Relaxed structures: SiO2

The outermost plane of O on both faces of a (110) film of SiO2 was replaced by S or Se. The film has 24 atoms in its cell. They relaxed, at the in-plane lattice that an earlier step gave it.

A (110) film of SiO2, about 12 Å thick, relaxed in PBEsol (VASP):
24
Lattice="2.6834 0 0 0 5.9313 0 0 0 24.1996" pbc="T T F"
O 0 0 6.427
Si 1.342 0 7.428
O 1.342 1.868 7.526
O 1.342 4.063 7.526
Si 0 2.966 7.81
O 0 0 8.749
O 0 2.966 9.505
Si 0 0 10.5
O 1.342 1.161 10.596
O 1.342 4.77 10.596
Si 1.342 2.966 10.7
O 0 2.966 11.811
O 0 0 12.389
Si 1.342 0 13.499
O 1.342 1.804 13.604
O 1.342 4.127 13.604
Si 0 2.966 13.699
O 0 0 14.694
O 0 2.966 15.451
Si 0 0 16.39
O 1.342 1.097 16.674
O 1.342 4.834 16.674
Si 1.342 2.966 16.771
O 0 2.966 17.772

A (110) film of SiO2, about 12 Å thick, relaxed in PBE (SIESTA):
24
Lattice="2.6834 0 0 0 5.9313 0 0 0 24.1996" pbc="T T F"
O 0 0 6.348
Si 1.342 0 7.367
O 1.342 1.867 7.462
O 1.342 4.064 7.462
Si 0 2.966 7.761
O 0 0 8.699
O 0 2.966 9.472
Si 0 0 10.466
O 1.342 1.157 10.574
O 1.342 4.774 10.574
Si 1.342 2.966 10.683
O 0 2.966 11.799
O 0 0 12.401
Si 1.342 0 13.516
O 1.342 1.808 13.625
O 1.342 4.123 13.625
Si 0 2.966 13.734
O 0 0 14.728
O 0 2.966 15.501
Si 0 0 16.439
O 1.342 1.099 16.737
O 1.342 4.833 16.737
Si 1.342 2.966 16.833
O 0 2.966 17.852

A (110) film of SiO2, about 12 Å thick, with S for the outermost O, relaxed in PBEsol (VASP):
24
Lattice="2.6834 0 0 0 5.9313 0 0 0 24.3477" pbc="T T F"
S 0 0 5.911
Si 1.342 0 7.518
O 1.342 1.867 7.675
O 1.342 4.064 7.675
Si 0 2.966 7.9
O 0 0 8.775
O 0 2.966 9.61
Si 0 0 10.571
O 1.342 1.154 10.653
O 1.342 4.777 10.653
Si 1.342 2.966 10.775
O 0 2.966 11.899
O 0 0 12.449
Si 1.342 0 13.572
O 1.342 1.811 13.695
O 1.342 4.12 13.695
Si 0 2.966 13.777
O 0 0 14.738
O 0 2.966 15.573
Si 0 0 16.448
O 1.342 1.099 16.672
O 1.342 4.833 16.672
Si 1.342 2.966 16.83
S 0 2.966 18.437

A (110) film of SiO2, about 12 Å thick, with S for the outermost O, relaxed in PBE (SIESTA):
24
Lattice="2.6834 0 0 0 5.9313 0 0 0 24.3477" pbc="T T F"
S 0 0 5.821
Si 1.342 0 7.451
O 1.342 1.865 7.609
O 1.342 4.066 7.609
Si 0 2.966 7.849
O 0 0 8.723
O 0 2.966 9.576
Si 0 0 10.538
O 1.342 1.151 10.63
O 1.342 4.78 10.63
Si 1.342 2.966 10.758
O 0 2.966 11.888
O 0 0 12.46
Si 1.342 0 13.59
O 1.342 1.814 13.718
O 1.342 4.117 13.718
Si 0 2.966 13.809
O 0 0 14.771
O 0 2.966 15.624
Si 0 0 16.499
O 1.342 1.101 16.738
O 1.342 4.831 16.738
Si 1.342 2.966 16.897
S 0 2.966 18.527

A (110) film of SiO2, about 12 Å thick, with Se for the outermost O, relaxed in PBEsol (VASP):
24
Lattice="2.6834 0 0 0 5.9313 0 0 0 24.3477" pbc="T T F"
Se 0 0 5.661
Si 1.342 0 7.588
O 1.342 1.85 7.687
O 1.342 4.082 7.687
Si 0 2.966 7.845
O 0 0 8.79
O 0 2.966 9.591
Si 0 0 10.614
O 1.342 1.152 10.661
Si 1.342 2.966 10.746
O 1.342 4.779 10.661
O 0 2.966 11.884
O 0 0 12.464
Si 1.342 0 13.602
O 1.342 1.814 13.687
Si 0 2.966 13.734
O 1.342 4.118 13.687
O 0 0 14.756
O 0 2.966 15.557
Si 0 0 16.503
O 1.342 1.116 16.661
O 1.342 4.815 16.661
Si 1.342 2.966 16.759
Se 0 2.966 18.687

A (110) film of SiO2, about 12 Å thick, with Se for the outermost O, relaxed in PBE (SIESTA):
24
Lattice="2.6834 0 0 0 5.9313 0 0 0 24.3477" pbc="T T F"
Se 0 0 5.552
Si 1.342 0 7.521
O 1.342 1.848 7.609
O 1.342 4.083 7.609
Si 0 2.966 7.791
O 0 0 8.741
O 0 2.966 9.557
Si 0 0 10.588
O 1.342 1.15 10.639
O 1.342 4.781 10.639
Si 1.342 2.966 10.728
O 0 2.966 11.873
O 0 0 12.474
Si 1.342 0 13.62
O 1.342 1.816 13.708
O 1.342 4.116 13.708
Si 0 2.966 13.76
O 0 0 14.791
O 0 2.966 15.607
Si 0 0 16.557
O 1.342 1.117 16.739
O 1.342 4.814 16.739
Si 1.342 2.966 16.826
Se 0 2.966 18.795
